Relaxed structures: Li4SrN2

In Li4SrN2, every Sr atom was replaced by Ca, Ba or Pb. Each began in the structure of Li4SrN2, and the atoms and the lattice relaxed within its symmetry.

Li4BaN2 (I41/amd), relaxed in PBEsol (Quantum ESPRESSO):
{"group": "I4_1/amd", "origin": 2, "cell": {"a": 3.824, "c": 27.967}, "sites": [["Ba", "4a", 0, 0.25, 0.875], ["Li", "8e", 0, 0.25, 0.299], ["Li", "8e", 0, 0.25, 0.7711], ["N", "8e", 0, 0.25, 0.0538]]}
